Relaxed structures from a DFT study of interstitial As in Si2ON2 (Cmc21)

They can include metastable forms and reference structures, such as a clean host or a free molecule. Learned potentials proposed many of the starting structures, and made any amorphous part.

A periodic cell (AsN32O16Si32, charge -3), relaxed in r2SCAN:
81
Lattice="8.8846 -5.5009 0 -8.8846 -5.5009 0 0 -5.5009 -9.712" pbc="T T T"
Si 2.942 -12.954 -9.705
Si -2.974 -12.949 -9.706
Si -1.598 -10.206 -9.69
Si 1.571 -10.209 -9.691
Si -2.807 -7.393 -9.709
Si 2.779 -7.397 -9.71
Si -1.418 -15.57 -9.649
Si 1.385 -15.576 -9.645
O -4.531 -12.515 -9.507
O 4.5 -12.522 -9.51
O -0.013 -9.931 -9.438
N -7.073 -11.706 -8.989
N 7.042 -11.698 -8.992
N -6.209 -8.975 -9.005
N 6.174 -8.972 -9.01
N -2.489 -8.936 -8.962
N 2.465 -8.941 -8.963
N -2.003 -11.714 -8.948
N 1.973 -11.718 -8.947
As -0.018 -15.088 -7.782
Si -1.602 -11.833 -7.277
Si 1.572 -11.838 -7.277
Si -5.996 -9.104 -7.294
Si 5.972 -9.101 -7.296
Si -2.837 -9.019 -7.277
Si 2.815 -9.028 -7.278
Si -1.428 -6.208 -7.304
Si 1.42 -6.229 -7.298
O -0.015 -11.995 -7.016
O -4.405 -9.294 -7.025
O 4.38 -9.299 -7.026
O -0.009 -6.939 -6.813
N -2.491 -13.089 -6.521
N 2.46 -13.094 -6.52
N -1.991 -10.323 -6.524
N 1.966 -10.329 -6.524
N -2.455 -7.535 -6.544
N 2.437 -7.543 -6.541
N -6.643 -10.436 -6.4
N 6.613 -10.431 -6.395
Si -1.597 -10.171 -4.857
Si 1.572 -10.175 -4.857
Si -6.049 -7.441 -4.852
Si -2.874 -7.424 -4.893
Si 2.85 -7.43 -4.888
Si 6.024 -7.438 -4.852
Si -1.625 -4.719 -4.847
Si 1.597 -4.723 -4.849
O -0.013 -4.483 -4.671
O -0.012 -9.866 -4.634
O -4.465 -7.151 -4.628
O 4.44 -7.151 -4.624
N -1.976 -11.675 -4.099
N 1.949 -11.68 -4.098
N -6.484 -8.922 -4.074
N -2.509 -8.931 -4.092
N 2.485 -8.937 -4.091
N 6.459 -8.916 -4.071
N -1.988 -6.206 -4.051
N 1.959 -6.211 -4.052
Si -2.925 -9.109 -2.414
Si 2.897 -9.114 -2.41
Si -1.597 -6.373 -2.4
Si 1.566 -6.377 -2.401
Si -7.305 -6.28 -2.404
Si 7.276 -6.276 -2.405
Si -2.812 -3.572 -2.415
Si 2.785 -3.577 -2.417
O -0.014 -12.057 -2.245
O -4.524 -9.352 -2.245
O 4.496 -9.35 -2.242
O -0.016 -6.685 -2.17
N -6.491 -7.604 -1.66
N -2.551 -7.585 -1.66
N 2.517 -7.591 -1.659
N 6.461 -7.598 -1.66
N 1.915 -4.853 -1.654
N -1.941 -4.849 -1.653
N -2.163 -10.384 -1.623
N 2.137 -10.391 -1.619
O -0.013 -9.638 -0.794

A periodic cell (AsN32O16Si32, charge -1), relaxed in r2SCAN:
81
Lattice="8.8846 -5.5009 0 -8.8846 -5.5009 0 0 -5.5009 -9.712" pbc="T T T"
O -0.005 -15.271 -9.553
O -4.492 -12.589 -9.519
O 4.482 -12.592 -9.519
O -0.004 -9.923 -9.484
N -2.583 -14.448 -9.004
N 2.573 -14.448 -9.004
N -6.978 -11.665 -8.978
N 6.966 -11.664 -8.978
N -2.054 -11.64 -8.972
N 2.045 -11.641 -8.972
N -2.449 -8.903 -8.98
N 2.443 -8.903 -8.98
As 0 -13.688 -7.699
Si -1.526 -11.947 -7.3
Si 1.518 -11.948 -7.3
Si -5.964 -9.068 -7.301
Si -2.826 -9.103 -7.313
Si 2.817 -9.104 -7.312
Si 5.955 -9.066 -7.3
Si -1.594 -6.307 -7.291
Si 1.582 -6.307 -7.291
O -4.395 -9.43 -7.101
O 4.386 -9.425 -7.095
O -0.006 -6.555 -7.036
N -1.922 -10.346 -6.58
N 1.914 -10.349 -6.579
N -2.669 -13.043 -6.53
N 2.662 -13.043 -6.531
N -6.826 -10.348 -6.518
N 6.815 -10.347 -6.517
N -2.474 -7.583 -6.546
N 2.462 -7.584 -6.547
O -0.004 -11.974 -6.407
Si -1.559 -10.203 -4.912
Si 1.551 -10.204 -4.911
Si -5.957 -7.416 -4.86
Si -2.833 -7.434 -4.87
Si 2.824 -7.434 -4.872
Si 5.948 -7.415 -4.86
Si -1.588 -4.667 -4.881
Si 1.58 -4.667 -4.881
O -0.004 -4.338 -4.678
O -0.004 -9.854 -4.578
O -4.391 -7.108 -4.542
O 4.382 -7.109 -4.543
N -1.997 -11.679 -4.119
N 1.987 -11.681 -4.12
N -6.388 -8.927 -4.116
N -2.478 -8.949 -4.132
N 2.469 -8.949 -4.132
N 6.38 -8.927 -4.117
N -1.909 -6.186 -4.117
N 1.901 -6.187 -4.117
Si -2.878 -9.075 -2.467
Si 2.868 -9.076 -2.467
Si -7.31 -6.319 -2.469
Si 7.3 -6.319 -2.468
Si -1.572 -6.329 -2.439
Si 1.562 -6.329 -2.44
Si -2.865 -3.573 -2.448
Si 2.856 -3.574 -2.447
O -0.005 -12.122 -2.24
O -4.453 -9.393 -2.213
O 4.443 -9.393 -2.213
O -0.005 -6.661 -2.162
N -1.966 -10.319 -1.699
N 1.955 -10.32 -1.7
N -6.421 -7.569 -1.696
N -2.512 -7.568 -1.699
N 2.502 -7.568 -1.699
N 6.41 -7.569 -1.695
N -1.945 -4.814 -1.698
N 1.937 -4.816 -1.698
Si -2.914 -7.404 -0.025
Si 2.904 -7.406 -0.026
Si -7.286 -4.653 -0.035
Si -1.589 -4.686 -0.014
Si 1.582 -4.686 -0.014
Si 7.277 -4.652 -0.035
Si -2.833 -1.914 -0.024
Si 2.824 -1.914 -0.024

A periodic cell (AsN32O16Si32, charge +1), relaxed in r2SCAN:
81
Lattice="8.8846 -5.5009 0 -8.8846 -5.5009 0 0 -5.5009 -9.712" pbc="T T T"
O -0.004 -9.785 -9.48
O -0.001 -15.618 -9.384
O -4.395 -12.665 -9.43
O 4.371 -12.641 -9.441
As -0.213 -13.438 -9.058
N -2.268 -14.372 -8.968
N 2.35 -14.416 -8.953
N -2.545 -8.964 -8.962
N 2.522 -8.958 -8.956
N -6.846 -11.714 -8.936
N -1.839 -11.711 -8.944
N 1.838 -11.7 -8.933
N 6.826 -11.71 -8.941
Si -6.108 -9.074 -7.275
Si -2.947 -9.074 -7.285
Si 2.955 -9.067 -7.29
Si 6.13 -9.058 -7.273
Si -1.58 -6.362 -7.285
Si 1.579 -6.364 -7.279
Si -1.541 -11.78 -7.204
Si 1.582 -11.764 -7.209
O 4.55 -9.361 -7.191
O -4.529 -9.378 -7.115
O -0.002 -6.73 -7.128
O 0.021 -11.756 -6.754
N -2.424 -13.068 -6.506
N 2.426 -13.078 -6.51
N -6.999 -10.335 -6.53
N -2.072 -10.306 -6.502
N 2.113 -10.306 -6.485
N 7.003 -10.328 -6.539
N -2.54 -7.57 -6.533
N 2.541 -7.573 -6.525
Si -1.572 -10.149 -4.863
Si 1.584 -10.149 -4.853
Si -2.904 -7.42 -4.86
Si -1.565 -4.675 -4.852
Si -6.047 -7.423 -4.844
Si 2.895 -7.419 -4.849
Si 6.038 -7.416 -4.843
Si 1.563 -4.679 -4.848
O 0.005 -9.788 -4.673
O -4.474 -7.1 -4.618
O 4.468 -7.095 -4.614
O -0.002 -4.361 -4.559
N -1.915 -11.674 -4.102
N 1.915 -11.677 -4.095
N -6.395 -8.938 -4.095
N -2.507 -8.922 -4.1
N 2.502 -8.918 -4.082
N 6.385 -8.937 -4.101
N -1.984 -6.174 -4.12
N 1.973 -6.178 -4.105
Si -1.587 -6.32 -2.464
Si -2.88 -9.08 -2.444
Si 2.855 -9.076 -2.42
Si 7.312 -6.352 -2.437
Si -7.321 -6.347 -2.428
Si 1.566 -6.324 -2.448
Si -2.892 -3.587 -2.434
Si 2.872 -3.592 -2.428
O -0.013 -6.612 -2.276
O -4.442 -9.424 -2.163
O 4.424 -9.408 -2.157
O -0.006 -12.178 -2.142
N -1.948 -10.329 -1.687
N 1.932 -10.333 -1.672
N -6.368 -7.575 -1.672
N -2.526 -7.554 -1.708
N 2.467 -7.568 -1.67
N 6.354 -7.572 -1.674
N -1.966 -4.828 -1.668
N 1.946 -4.829 -1.662
Si -2.847 -7.404 -0.046
Si 2.805 -7.425 -0.004
Si -7.27 -4.767 -0.007
Si 7.285 -4.795 -0.036
Si 1.559 -4.654 0
Si -1.562 -4.639 -0.014
Si -2.944 -1.96 -0.007
Si 2.908 -1.961 -0.004

A periodic cell (AsN32O16Si32, charge +3), relaxed in r2SCAN:
81
Lattice="8.8846 -5.5009 0 -8.8846 -5.5009 0 0 -5.5009 -9.712" pbc="T T T"
As 0.002 -12.782 -9.52
O 0.003 -9.812 -9.514
O 0.003 -15.405 -9.449
O -4.419 -12.544 -9.441
O 4.424 -12.546 -9.441
N -2.436 -14.42 -8.954
N 2.442 -14.418 -8.953
N -1.777 -11.737 -9.045
N 1.785 -11.736 -9.044
N -2.536 -8.941 -8.962
N 2.542 -8.94 -8.962
N -6.916 -11.697 -8.944
N 6.921 -11.699 -8.943
O 0.002 -12.293 -7.291
Si -6.013 -9.105 -7.272
Si -2.874 -9.069 -7.276
Si 2.879 -9.068 -7.276
Si 6.018 -9.105 -7.273
Si -1.564 -6.337 -7.273
Si 1.568 -6.337 -7.274
Si -1.614 -11.835 -7.245
Si 1.617 -11.833 -7.245
O -4.441 -9.431 -7.062
O 4.445 -9.431 -7.063
O 0.002 -6.676 -7.05
N -1.913 -10.323 -6.554
N 1.916 -10.322 -6.554
N -2.53 -13.067 -6.54
N 2.535 -13.065 -6.541
N -6.958 -10.32 -6.523
N 6.962 -10.32 -6.523
N -2.495 -7.575 -6.524
N 2.501 -7.573 -6.525
Si -1.567 -10.183 -4.852
Si 1.572 -10.182 -4.852
Si -2.843 -7.423 -4.852
Si 2.848 -7.423 -4.852
Si -1.556 -4.651 -4.851
Si 1.561 -4.649 -4.851
Si -5.968 -7.414 -4.849
Si 5.973 -7.416 -4.848
O 0.002 -9.862 -4.624
O -4.405 -7.064 -4.589
O 4.411 -7.063 -4.588
O 0.003 -4.282 -4.581
N -1.941 -11.698 -4.118
N 1.948 -11.696 -4.118
N -6.338 -8.938 -4.118
N -2.492 -8.943 -4.112
N 2.496 -8.942 -4.112
N 6.343 -8.94 -4.118
N -1.866 -6.196 -4.096
N 1.872 -6.195 -4.097
Si -2.917 -3.558 -2.45
Si 2.921 -3.556 -2.45
Si -2.841 -9.115 -2.449
Si 2.846 -9.114 -2.448
Si -7.32 -6.355 -2.444
Si 7.324 -6.356 -2.443
Si -1.608 -6.298 -2.427
Si 1.614 -6.296 -2.428
O 0.002 -12.208 -2.191
O -4.407 -9.385 -2.146
O 4.411 -9.387 -2.148
O 0.002 -6.59 -1.894
N -1.921 -10.341 -1.681
N 1.924 -10.34 -1.682
N -6.36 -7.567 -1.675
N -2.438 -7.598 -1.668
N 2.444 -7.595 -1.67
N 6.365 -7.569 -1.674
N -1.983 -4.802 -1.689
N 1.987 -4.801 -1.69
Si -1.576 -4.573 -0.055
Si 1.582 -4.574 -0.055
Si -2.916 -7.473 -0.039
Si 2.919 -7.473 -0.041
Si -7.298 -4.728 -0.011
Si 7.304 -4.731 -0.01
Si -2.884 -1.912 -0.006
Si 2.888 -1.911 -0.006

A periodic cell (AsN32O16Si32, charge -2, atomic moments summing to 0.6 μB), relaxed in r2SCAN:
81
Lattice="8.8846 -5.5009 0 -8.8846 -5.5009 0 0 -5.5009 -9.712" pbc="T T T"
Si -2.965 -12.949 -9.707
Si 2.969 -12.946 -9.707
Si -1.579 -10.219 -9.684
Si 1.582 -10.215 -9.683
Si 7.415 -10.095 -9.651
Si -2.795 -7.412 -9.706
Si 2.799 -7.408 -9.706
Si -7.417 -10.09 -9.648
O -4.52 -12.508 -9.495
O 4.525 -12.508 -9.496
O 0.001 -9.921 -9.419
N -7.05 -11.707 -8.959
N -6.147 -8.983 -9.018
N 6.148 -8.989 -9.018
N -1.831 -6.21 -8.959
N -1.977 -11.732 -8.939
N 1.984 -11.727 -8.939
N -2.49 -8.954 -8.949
N 2.491 -8.949 -8.948
As 0 -14.751 -7.924
Si -1.579 -11.843 -7.267
Si 1.587 -11.839 -7.267
Si -6.002 -9.097 -7.3
Si -2.86 -9.077 -7.271
Si 2.862 -9.072 -7.27
Si 6.005 -9.099 -7.3
Si -1.546 -6.315 -7.273
Si 1.546 -6.312 -7.274
O -4.422 -9.334 -6.99
O 4.424 -9.324 -6.989
O 0.004 -11.914 -6.948
O 0 -6.668 -6.869
N -2.467 -13.101 -6.514
N 2.476 -13.097 -6.514
N -2.008 -10.348 -6.506
N 2.012 -10.344 -6.506
N -2.453 -7.596 -6.512
N 2.453 -7.59 -6.511
N -6.737 -10.415 -6.445
N 6.732 -10.421 -6.445
Si -1.581 -10.196 -4.848
Si 1.587 -10.192 -4.848
Si -6.035 -7.453 -4.845
Si -2.866 -7.458 -4.848
Si 2.869 -7.453 -4.849
Si 6.038 -7.455 -4.846
Si -1.601 -4.731 -4.846
Si 1.6 -4.727 -4.846
O -0.001 -4.461 -4.687
O 0.002 -9.868 -4.645
O -4.45 -7.161 -4.615
O 4.455 -7.155 -4.621
N -1.955 -11.7 -4.088
N 1.961 -11.695 -4.087
N -2.494 -8.96 -4.073
N 2.498 -8.955 -4.072
N -6.459 -8.94 -4.075
N 6.456 -8.945 -4.077
N -1.963 -6.221 -4.058
N 1.968 -6.216 -4.057
Si -2.917 -9.127 -2.398
Si 2.918 -9.123 -2.396
Si -1.577 -6.388 -2.397
Si 1.58 -6.384 -2.397
Si -7.292 -6.296 -2.398
Si 7.295 -6.3 -2.398
Si -2.798 -3.595 -2.412
Si 2.799 -3.591 -2.412
O 0.002 -12.064 -2.22
O -4.512 -9.372 -2.228
O 4.513 -9.373 -2.222
O 0.002 -6.711 -2.173
N -6.476 -7.615 -1.651
N -2.537 -7.598 -1.657
N 2.542 -7.593 -1.657
N 6.481 -7.62 -1.651
N -2.149 -10.407 -1.612
N 2.146 -10.401 -1.612
N -1.919 -4.865 -1.649
N 1.92 -4.861 -1.648
O -0.001 -9.682 -0.688

A periodic cell (AsN32O16Si32, atomic moments summing to 0.5 μB), relaxed in r2SCAN:
81
Lattice="8.8846 -5.5009 0 -8.8846 -5.5009 0 0 -5.5009 -9.712" pbc="T T T"
O -0.005 -15.333 -9.48
O -4.47 -12.565 -9.498
O 4.461 -12.565 -9.498
O -0.004 -9.879 -9.474
N -2.612 -14.475 -9.027
N 2.602 -14.474 -9.027
N -6.963 -11.686 -8.974
N -1.984 -11.679 -8.968
N 1.975 -11.679 -8.968
N 6.954 -11.686 -8.974
N -2.493 -8.924 -8.972
N 2.484 -8.924 -8.971
As -0.004 -13.808 -7.813
Si -1.628 -11.849 -7.286
Si 1.619 -11.849 -7.286
Si -6.006 -9.064 -7.31
Si -2.876 -9.075 -7.299
Si 2.867 -9.075 -7.298
Si 5.996 -9.064 -7.311
Si -1.586 -6.323 -7.292
Si 1.575 -6.322 -7.292
O -4.438 -9.409 -7.062
O 4.429 -9.407 -7.061
O -0.005 -6.613 -7.043
O -0.005 -11.955 -6.805
N -2.621 -13.037 -6.527
N 2.612 -13.037 -6.527
N -6.897 -10.327 -6.536
N -1.979 -10.318 -6.544
N 1.97 -10.319 -6.544
N 6.887 -10.327 -6.536
N -2.501 -7.566 -6.539
N 2.49 -7.566 -6.538
Si -1.579 -10.184 -4.883
Si 1.57 -10.183 -4.883
Si -2.844 -7.42 -4.859
Si 2.835 -7.42 -4.859
Si -1.581 -4.661 -4.874
Si 1.572 -4.661 -4.873
Si -5.965 -7.416 -4.85
Si 5.956 -7.416 -4.85
O -0.004 -4.305 -4.665
O -0.004 -9.872 -4.633
O -4.404 -7.092 -4.544
O 4.395 -7.093 -4.545
N -1.971 -11.687 -4.121
N 1.962 -11.687 -4.121
N -6.378 -8.931 -4.115
N -2.48 -8.933 -4.116
N 2.472 -8.933 -4.116
N 6.37 -8.931 -4.115
N -1.909 -6.178 -4.116
N 1.901 -6.178 -4.115
Si -2.872 -9.078 -2.454
Si 2.862 -9.078 -2.453
Si -7.316 -6.336 -2.46
Si 7.307 -6.337 -2.46
Si -1.571 -6.326 -2.437
Si 1.561 -6.325 -2.437
Si -2.878 -3.582 -2.443
Si 2.869 -3.582 -2.442
O -0.005 -12.161 -2.222
O -4.442 -9.406 -2.201
O 4.433 -9.407 -2.201
O -0.005 -6.653 -2.159
N -1.943 -10.325 -1.704
N 1.933 -10.325 -1.703
N -6.4 -7.574 -1.692
N -2.506 -7.567 -1.697
N 2.496 -7.567 -1.697
N 6.39 -7.574 -1.692
N -1.952 -4.818 -1.684
N 1.943 -4.818 -1.684
Si -2.907 -7.422 -0.032
Si 2.898 -7.422 -0.032
Si -7.271 -4.683 -0.035
Si -1.583 -4.676 -0.009
Si 1.574 -4.676 -0.009
Si 7.261 -4.683 -0.036
Si -2.86 -1.923 -0.021
Si 2.85 -1.923 -0.02

A periodic cell (AsN32O16Si32, charge +2, atomic moments summing to 0.6 μB), relaxed in r2SCAN:
81
Lattice="8.8846 -5.5009 0 -8.8846 -5.5009 0 0 -5.5009 -9.712" pbc="T T T"
O -0.001 -15.49 -9.484
O -0.002 -9.81 -9.481
O 4.428 -12.652 -9.427
O -4.402 -12.63 -9.447
As 0.213 -13.429 -9.13
N -2.356 -14.405 -8.958
N 2.237 -14.342 -8.967
N -1.86 -11.706 -8.963
N 1.846 -11.717 -8.963
N 6.888 -11.708 -8.954
N -2.509 -8.955 -8.972
N 2.525 -8.954 -8.966
N -6.862 -11.7 -8.949
Si -6.105 -9.053 -7.267
Si -2.933 -9.062 -7.309
Si 6.081 -9.074 -7.279
Si 2.931 -9.048 -7.292
Si -1.578 -6.354 -7.283
Si 1.574 -6.345 -7.281
Si -1.61 -11.768 -7.239
Si 1.595 -11.746 -7.211
O -4.531 -9.379 -7.219
O 4.504 -9.39 -7.121
O 0.001 -6.708 -7.113
O -0.004 -11.954 -6.958
N -2.457 -13.068 -6.527
N 2.46 -13.046 -6.523
N -7.007 -10.306 -6.545
N -2.055 -10.297 -6.513
N 2.026 -10.274 -6.511
N 6.991 -10.324 -6.541
N -2.541 -7.568 -6.54
N 2.54 -7.549 -6.538
Si -1.587 -10.151 -4.859
Si 1.572 -10.136 -4.853
Si -2.885 -7.415 -4.861
Si 2.894 -7.403 -4.863
Si 6.029 -7.418 -4.853
Si -1.565 -4.672 -4.857
Si 1.556 -4.658 -4.854
Si -6.02 -7.406 -4.845
O -0.007 -9.809 -4.68
O -4.454 -7.076 -4.614
O 4.462 -7.077 -4.612
O -0.004 -4.331 -4.569
N -1.915 -11.68 -4.115
N 1.922 -11.666 -4.117
N -6.379 -8.927 -4.114
N -2.512 -8.922 -4.101
N 2.505 -8.908 -4.102
N 6.376 -8.939 -4.114
N -1.94 -6.185 -4.119
N 1.952 -6.169 -4.123
Si -7.312 -6.346 -2.453
Si -1.569 -6.326 -2.455
Si 1.575 -6.311 -2.464
Si -2.874 -9.078 -2.441
Si 2.888 -9.073 -2.45
Si 7.319 -6.344 -2.448
Si -2.87 -3.586 -2.443
Si 2.883 -3.578 -2.443
O 0.005 -12.147 -2.154
O -4.438 -9.401 -2.162
O 4.445 -9.4 -2.156
O 0.008 -6.641 -2.191
N -1.958 -10.334 -1.691
N 1.967 -10.328 -1.698
N -6.37 -7.568 -1.683
N -2.47 -7.575 -1.678
N 2.501 -7.556 -1.693
N 6.38 -7.574 -1.686
N -1.947 -4.827 -1.683
N 1.957 -4.821 -1.679
Si 2.891 -7.384 -0.052
Si -7.271 -4.791 -0.057
Si -2.845 -7.42 -0.022
Si 7.244 -4.757 -0.034
Si -1.565 -4.656 -0.024
Si 1.556 -4.629 -0.028
Si -2.874 -1.959 -0.019
Si 2.916 -1.954 -0.018

A periodic cell (AsN32O16Si32, charge +3), relaxed in r2SCAN:
81
Lattice="8.8846 -5.5009 0 -8.8846 -5.5009 0 0 -5.5009 -9.712" pbc="T T T"
O 0.029 -15.238 -9.678
Si -7.262 -10.187 -9.702
Si 7.318 -10.182 -9.702
O -4.412 -12.59 -9.521
O 4.464 -12.591 -9.52
O 0.03 -9.843 -9.52
N -2.508 -14.459 -9.008
N 2.566 -14.464 -9.008
N -6.937 -11.702 -9.019
N -1.896 -11.699 -8.985
N 1.949 -11.706 -8.984
N 6.99 -11.695 -9.019
N -2.467 -8.943 -8.986
N 2.527 -8.949 -8.985
Si -1.533 -11.873 -7.314
Si 1.585 -11.879 -7.313
Si -5.941 -9.112 -7.316
Si -2.817 -9.094 -7.316
Si 2.874 -9.101 -7.314
Si 5.997 -9.107 -7.316
Si -1.542 -6.337 -7.32
Si 1.596 -6.341 -7.32
O -4.378 -9.458 -7.05
O 0.027 -6.657 -7.094
O 0.026 -12.238 -7.035
O 4.435 -9.459 -7.048
N -2.522 -13.083 -6.581
N 2.572 -13.09 -6.58
N -6.907 -10.332 -6.58
N -1.843 -10.326 -6.559
N 1.9 -10.333 -6.557
N 6.967 -10.324 -6.582
N -2.462 -7.578 -6.573
N 2.513 -7.585 -6.573
Si -1.6 -10.235 -4.891
Si 1.652 -10.24 -4.891
Si -5.93 -7.474 -4.913
Si 5.983 -7.47 -4.914
Si -2.806 -7.403 -4.91
Si 2.859 -7.41 -4.91
Si -1.533 -4.66 -4.909
Si 1.591 -4.666 -4.907
O 0.029 -4.302 -4.66
O -4.373 -7.147 -4.609
O 4.426 -7.148 -4.607
O 0.027 -9.958 -4.34
N -1.972 -11.724 -4.15
N 2.023 -11.73 -4.15
N -6.327 -8.962 -4.135
N 6.387 -8.955 -4.136
N -2.391 -8.919 -4.125
N 2.449 -8.928 -4.123
N -1.888 -6.176 -4.143
N 1.94 -6.185 -4.143
Si 2.935 -9.051 -2.494
Si -2.878 -9.043 -2.496
Si -7.281 -6.458 -2.517
Si 7.332 -6.452 -2.516
Si -1.556 -6.285 -2.469
Si 1.611 -6.29 -2.469
Si -2.868 -3.607 -2.467
Si 2.924 -3.612 -2.466
As 0.029 -9.241 -2.375
O 0.025 -12.241 -2.281
O -4.382 -9.482 -2.197
O 4.44 -9.487 -2.197
O 0.026 -6.6 -2.19
N -1.725 -10.281 -1.8
N 1.78 -10.287 -1.8
N -6.312 -7.583 -1.712
N -2.417 -7.594 -1.704
N 2.467 -7.602 -1.704
N 6.361 -7.577 -1.713
N -1.944 -4.818 -1.693
N 2.005 -4.826 -1.691
Si -2.84 -7.415 -0.023
Si 2.894 -7.421 -0.022
Si -1.538 -4.68 -0.024
Si 1.596 -4.685 -0.023
Si 2.908 -1.953 -0.025
Si -2.854 -1.947 -0.025

A periodic cell (AsN32O16Si32, charge +3), relaxed in r2SCAN:
81
Lattice="8.8846 -5.5009 0 -8.8846 -5.5009 0 0 -5.5009 -9.712" pbc="T T T"
O -0.001 -15.874 -9.506
O -0.004 -9.712 -9.466
O -4.367 -12.578 -9.43
O 4.374 -12.578 -9.424
As 0.009 -6.944 -9.393
N -6.88 -11.693 -8.975
N 6.883 -11.707 -8.975
N -1.882 -11.645 -8.953
N 1.893 -11.628 -8.951
N -2.501 -8.902 -8.957
N 2.485 -8.881 -8.954
N -2.392 -14.38 -8.937
N 2.383 -14.363 -8.934
O 0.003 -6.67 -7.43
Si -1.556 -11.783 -7.266
Si 1.558 -11.771 -7.265
Si -2.901 -9.075 -7.281
Si 2.895 -9.061 -7.278
Si -6.049 -9.006 -7.266
Si 6.045 -9.018 -7.268
Si -1.698 -6.292 -7.237
Si 1.699 -6.278 -7.234
O -4.483 -9.384 -7.1
O 4.475 -9.382 -7.104
O 0.002 -12.112 -6.986
N -2.495 -13.024 -6.526
N 2.501 -13.009 -6.526
N -6.98 -10.27 -6.524
N -1.955 -10.278 -6.524
N 1.947 -10.264 -6.523
N 6.973 -10.284 -6.526
N -2.521 -7.556 -6.51
N 2.526 -7.54 -6.508
Si -1.567 -10.12 -4.855
Si 1.563 -10.107 -4.853
Si -6.02 -7.367 -4.853
Si 6.023 -7.38 -4.854
Si -2.896 -7.385 -4.824
Si 2.899 -7.374 -4.822
Si -1.568 -4.633 -4.829
Si 1.565 -4.62 -4.826
O -0.003 -9.76 -4.604
O -4.456 -7.022 -4.589
O 4.461 -7.023 -4.588
O -0.003 -4.292 -4.596
N -1.9 -11.654 -4.11
N 1.907 -11.639 -4.109
N -6.379 -8.884 -4.105
N -2.533 -8.906 -4.104
N 2.525 -8.891 -4.101
N 6.371 -8.901 -4.108
N -1.926 -6.157 -4.11
N 1.934 -6.142 -4.107
Si -7.283 -6.274 -2.451
Si -2.905 -9.025 -2.442
Si 2.902 -9.015 -2.44
Si -1.556 -6.301 -2.435
Si 1.559 -6.29 -2.434
Si 7.281 -6.288 -2.45
Si -2.864 -3.564 -2.44
Si 2.859 -3.551 -2.439
O 0.003 -6.638 -2.164
O 0.001 -12.077 -2.062
O 4.455 -9.354 -2.136
O -4.462 -9.348 -2.135
N -1.984 -10.285 -1.688
N 1.972 -10.269 -1.687
N -6.396 -7.527 -1.664
N -2.484 -7.539 -1.677
N 2.494 -7.523 -1.676
N 6.395 -7.543 -1.666
N -1.932 -4.79 -1.679
N 1.925 -4.776 -1.678
Si -2.79 -7.37 -0.007
Si 2.796 -7.358 -0.005
Si -7.216 -4.63 -0.041
Si -1.567 -4.643 -0.011
Si 1.563 -4.632 -0.01
Si 7.208 -4.647 -0.043
Si -2.994 -1.963 -0.035
Si 2.998 -1.949 -0.035

A periodic cell (AsN32O16Si32, charge -1), relaxed in r2SCAN:
81
Lattice="8.8846 -5.5009 0 -8.8846 -5.5009 0 0 -5.5009 -9.712" pbc="T T T"
Si 2.916 -12.923 -9.707
Si -7.342 -10.17 -9.696
Si 1.578 -10.181 -9.701
Si 2.878 -7.396 -9.702
O -4.419 -12.681 -9.49
O 4.478 -12.619 -9.406
O -0.008 -10.056 -9.422
O 0.016 -15.204 -9.319
N -2.488 -14.498 -8.976
N 2.516 -14.421 -8.966
N -1.971 -11.733 -8.961
N 2.018 -11.669 -8.952
N -2.538 -9.004 -8.968
N 2.452 -8.899 -8.953
N 6.942 -11.717 -8.93
N -6.74 -11.578 -8.876
Si -1.568 -11.866 -7.295
Si 1.591 -11.823 -7.297
Si -6 -9.065 -7.293
Si -2.857 -9.117 -7.288
Si 2.86 -9.057 -7.291
Si 6.02 -9.104 -7.303
Si -1.553 -6.346 -7.252
Si 1.63 -6.28 -7.266
O 0.018 -12.167 -7.073
O 4.433 -9.395 -7.071
O 0.04 -6.599 -7.073
O -4.434 -9.392 -7.009
N -2.478 -13.11 -6.527
N 2.522 -13.052 -6.535
N -1.95 -10.366 -6.527
N 6.919 -10.353 -6.521
N -6.928 -10.279 -6.496
N 1.942 -10.303 -6.548
N -2.428 -7.62 -6.527
N 2.485 -7.559 -6.516
Si 1.587 -10.168 -4.875
Si -2.806 -7.467 -4.861
Si -5.957 -7.403 -4.872
Si -1.587 -4.683 -4.854
Si -1.583 -10.257 -4.837
Si 2.844 -7.404 -4.847
Si 5.998 -7.444 -4.846
Si 1.564 -4.627 -4.835
O 4.417 -7.121 -4.651
O 0.002 -9.946 -4.63
O -4.375 -7.146 -4.647
O -0.018 -4.326 -4.613
N -2.021 -11.709 -4.066
N 2.127 -11.605 -4.117
N -2.458 -8.963 -4.108
N 6.311 -8.993 -4.128
N -6.395 -8.887 -4.086
N 2.421 -8.887 -4.094
N -1.902 -6.211 -4.108
N 1.948 -6.142 -4.089
O 0.056 -12.407 -2.79
Si -7.321 -6.341 -2.502
Si -3.005 -3.635 -2.467
Si -2.847 -9.102 -2.445
Si 2.795 -9.106 -2.431
Si -1.561 -6.332 -2.426
Si 1.594 -6.312 -2.414
Si 2.879 -3.547 -2.418
Si 7.34 -6.447 -2.338
O -4.433 -9.383 -2.2
O 0.018 -6.628 -2.161
O -4.553 -4.106 -2.231
N 6.039 -7.573 -1.824
N -1.913 -10.326 -1.704
N 1.795 -10.314 -1.69
N -2.469 -7.59 -1.687
N 2.526 -7.566 -1.673
N -6.38 -7.533 -1.665
N -1.979 -4.82 -1.689
N 1.957 -4.795 -1.663
As -0.349 -1.617 -0.398
Si -2.856 -1.999 -0.081
Si -2.85 -7.488 -0.013
Si -1.593 -4.722 -0.01
Si 7.395 -4.707 -0.042
